Relaxed structures: Cd7ZnSe8

In Cd7ZnSe8, every Zn atom was replaced by Mg or Hg. Each began in the structure of Cd7ZnSe8, and the atoms and the lattice relaxed within its symmetry.

Cd7ZnSe8 (P3m1), relaxed in PBE (CP2K):
{"group": "P3m1", "cell": {"a": 4.353, "c": 28.556}, "sites": [["Cd", "1a", 0, 0, 0.1216], ["Cd", "1a", 0, 0, 0.3753], ["Cd", "1a", 0, 0, 0.629], ["Cd", "1c", "2/3", "1/3", 0.2485], ["Cd", "1c", "2/3", "1/3", 0.5021], ["Cd", "1c", "2/3", "1/3", 0.756], ["Cd", "1c", "2/3", "1/3", 0.9948], ["Se", "1a", 0, 0, 0.2158], ["Se", "1a", 0, 0, 0.4695], ["Se", "1a", 0, 0, 0.7232], ["Se", "1a", 0, 0, 0.9625], ["Se", "1c", "2/3", "1/3", 0.089], ["Se", "1c", "2/3", "1/3", 0.3427], ["Se", "1c", "2/3", "1/3", 0.5964], ["Se", "1c", "2/3", "1/3", 0.8504], ["Zn", "1a", 0, 0, 0.875]]}

Cd7MgSe8 (P3m1), relaxed in PBEsol (Quantum ESPRESSO):
{"group": "P3m1", "cell": {"a": 4.298, "c": 27.995}, "sites": [["Cd", "1a", 0, 0, 0.1234], ["Cd", "1a", 0, 0, 0.375], ["Cd", "1a", 0, 0, 0.6267], ["Cd", "1c", "2/3", "1/3", 0.2492], ["Cd", "1c", "2/3", "1/3", 0.5009], ["Cd", "1c", "2/3", "1/3", 0.7528], ["Cd", "1c", "2/3", "1/3", 0.9977], ["Mg", "1a", 0, 0, 0.8738], ["Se", "1a", 0, 0, 0.2178], ["Se", "1a", 0, 0, 0.4694], ["Se", "1a", 0, 0, 0.7211], ["Se", "1a", 0, 0, 0.966], ["Se", "1c", "2/3", "1/3", 0.092], ["Se", "1c", "2/3", "1/3", 0.3436], ["Se", "1c", "2/3", "1/3", 0.5953], ["Se", "1c", "2/3", "1/3", 0.8471]]}

Cd7MgSe8 (P3m1), relaxed in PBE (CP2K):
{"group": "P3m1", "cell": {"a": 4.386, "c": 28.579}, "sites": [["Cd", "1a", 0, 0, 0.1236], ["Cd", "1a", 0, 0, 0.376], ["Cd", "1a", 0, 0, 0.6269], ["Cd", "1c", "2/3", "1/3", 0.25], ["Cd", "1c", "2/3", "1/3", 0.5016], ["Cd", "1c", "2/3", "1/3", 0.752], ["Cd", "1c", "2/3", "1/3", 0.997], ["Mg", "1a", 0, 0, 0.8722], ["Se", "1a", 0, 0, 0.2183], ["Se", "1a", 0, 0, 0.4703], ["Se", "1a", 0, 0, 0.7211], ["Se", "1a", 0, 0, 0.9648], ["Se", "1c", "2/3", "1/3", 0.0917], ["Se", "1c", "2/3", "1/3", 0.3445], ["Se", "1c", "2/3", "1/3", 0.5959], ["Se", "1c", "2/3", "1/3", 0.8459]]}

Cd7HgSe8 (P3m1), relaxed in PBE (CP2K):
{"group": "P3m1", "cell": {"a": 4.403, "c": 28.768}, "sites": [["Cd", "1a", 0, 0, 0.1255], ["Cd", "1a", 0, 0, 0.375], ["Cd", "1a", 0, 0, 0.6245], ["Cd", "1c", "2/3", "1/3", 0.0007], ["Cd", "1c", "2/3", "1/3", 0.2503], ["Cd", "1c", "2/3", "1/3", 0.4997], ["Cd", "1c", "2/3", "1/3", 0.7491], ["Hg", "1a", 0, 0, 0.8755], ["Se", "1a", 0, 0, 0.2193], ["Se", "1a", 0, 0, 0.4688], ["Se", "1a", 0, 0, 0.7182], ["Se", "1a", 0, 0, 0.9701], ["Se", "1c", "2/3", "1/3", 0.0946], ["Se", "1c", "2/3", "1/3", 0.3441], ["Se", "1c", "2/3", "1/3", 0.5935], ["Se", "1c", "2/3", "1/3", 0.8429]]}
